Relaxed structures: MgCl2

In a sheet of MgCl2, a fraction x of the Cl atoms was replaced by Br. Every composition used one cell of 6 atoms with 4 of these sites, and the atoms and the in-plane lattice relaxed.

A sheet of MgCl2, relaxed in r2SCAN (VASP):
6
Lattice="6.234 0 0 0 3.6083 0 0 0 16.5711" pbc="T T F"
Cl 1.558 0 6.52
Cl 4.675 1.804 7.176
Mg 0 0 8.286
Mg 3.117 0 8.286
Cl 1.558 1.804 9.395
Cl 4.675 0 10.051

A sheet of MgCl2, relaxed in PBEsol (VASP):
6
Lattice="6.225 0 0 0 3.5852 0 0 0 16.5711" pbc="T T F"
Cl 1.556 0 6.517
Cl 4.669 1.793 7.168
Mg 0 0 8.286
Mg 3.112 0 8.286
Cl 1.556 1.793 9.403
Cl 4.669 0 10.054

A sheet of MgCl2, relaxed in LDA (GPAW):
6
Lattice="6.1278 0 0 0 3.5106 0 0 0 16.5711" pbc="T T F"
Cl 1.532 0 6.525
Cl 4.596 1.755 7.171
Mg 0 0 8.286
Mg 3.064 0 8.286
Cl 1.532 1.755 9.4
Cl 4.596 0 10.046

A sheet of MgCl2, relaxed in rSCAN (VASP):
6
Lattice="6.2269 0 0 0 3.6044 0 0 0 16.5711" pbc="T T F"
Cl 1.557 0 6.523
Cl 4.67 1.802 7.179
Mg 0 0 8.286
Mg 3.113 0 8.286
Cl 1.557 1.802 9.392
Cl 4.67 0 10.049

A sheet of Mg2BrCl3, relaxed in r2SCAN (VASP):
6
Lattice="6.29 0 0 0 3.6493 0 0 0 16.5856" pbc="T T F"
Cl 1.572 0 6.495
Cl 4.717 1.825 7.178
Mg 0.01 0 8.263
Mg 3.135 0 8.263
Cl 1.572 1.825 9.345
Br 4.717 0 10.213

A sheet of Mg2BrCl3, relaxed in PBEsol (VASP):
6
Lattice="6.2756 0 0 0 3.6199 0 0 0 16.5856" pbc="T T F"
Cl 1.569 0 6.492
Cl 4.707 1.81 7.169
Mg 0.01 0 8.263
Mg 3.128 0 8.263
Cl 1.569 1.81 9.355
Br 4.707 0 10.215

A sheet of Mg2BrCl3, relaxed in rSCAN (VASP):
6
Lattice="6.2821 0 0 0 3.6453 0 0 0 16.5856" pbc="T T F"
Cl 1.571 0 6.498
Cl 4.712 1.823 7.181
Mg 0.01 0 8.263
Mg 3.131 0 8.263
Cl 1.571 1.823 9.341
Br 4.712 0 10.211

A sheet of Mg2Br3Cl, relaxed in r2SCAN (VASP):
6
Lattice="6.4616 0 0 0 3.7613 0 0 0 16.6902" pbc="T T F"
Br 1.615 0 6.389
Cl 4.846 1.881 7.259
Mg 3.249 0 8.31
Mg 6.444 0 8.31
Br 1.615 1.881 9.547
Br 4.846 0 10.254

A sheet of Mg2Br3Cl, relaxed in PBEsol (VASP):
6
Lattice="6.4301 0 0 0 3.7199 0 0 0 16.6902" pbc="T T F"
Br 1.608 0 6.384
Cl 4.823 1.86 7.249
Mg 3.233 0 8.309
Mg 6.412 0 8.309
Br 1.608 1.86 9.56
Br 4.823 0 10.259

A sheet of Mg2Br3Cl, relaxed in rSCAN (VASP):
6
Lattice="6.4536 0 0 0 3.7575 0 0 0 16.6902" pbc="T T F"
Br 1.613 0 6.392
Cl 4.84 1.879 7.26
Mg 3.245 0 8.31
Mg 6.436 0 8.31
Br 1.613 1.879 9.546
Br 4.84 0 10.252

A sheet of MgBr2, relaxed in r2SCAN (VASP):
6
Lattice="6.5658 0 0 0 3.8388 0 0 0 16.7599" pbc="T T F"
Br 1.641 0 6.466
Br 4.924 1.919 7.151
Mg 0 0 8.38
Mg 3.283 0 8.38
Br 1.641 1.919 9.609
Br 4.924 0 10.294

A sheet of MgBr2, relaxed in PBEsol (VASP):
6
Lattice="6.5257 0 0 0 3.7909 0 0 0 16.7599" pbc="T T F"
Br 1.631 0 6.459
Br 4.894 1.895 7.138
Mg 0 0 8.38
Mg 3.263 0 8.38
Br 1.631 1.895 9.622
Br 4.894 0 10.301

A sheet of MgBr2, relaxed in rSCAN (VASP):
6
Lattice="6.558 0 0 0 3.8355 0 0 0 16.7599" pbc="T T F"
Br 1.639 0 6.468
Br 4.918 1.918 7.151
Mg 0 0 8.38
Mg 3.279 0 8.38
Br 1.639 1.918 9.608
Br 4.918 0 10.292
